Relaxed structures: GeBiSbTe4

In GeBiSbTe4, every Sb atom was replaced by Ga or In. Each began in the structure of GeBiSbTe4, and the atoms and the lattice relaxed within its symmetry.

GeBiSbTe4 (I-4m2), unstable to distortion according to a learned potential, relaxed in PBE (VASP):
{"group": "I-4m2", "cell": {"a": 6.178, "c": 12.284}, "sites": [["Bi", "2b", 0, 0, 0.5], ["Ge", "2a", 0, 0, 0], ["Sb", "2d", 0, 0.5, 0.75], ["Te", "4e", 0, 0, 0.2426], ["Te", "4f", 0, 0.5, 0.0007]]}

GeBiGaTe4 (I-4m2), held on the lattice of GeBiSbTe4, relaxed in PBE (VASP):
{"group": "I-4m2", "cell": {"a": 6.179, "c": 12.286}, "sites": [["Bi", "2b", 0, 0, 0.5], ["Ga", "2d", 0, 0.5, 0.75], ["Ge", "2a", 0, 0, 0], ["Te", "4e", 0, 0, 0.2419], ["Te", "4f", 0, 0.5, 0.5233]]}
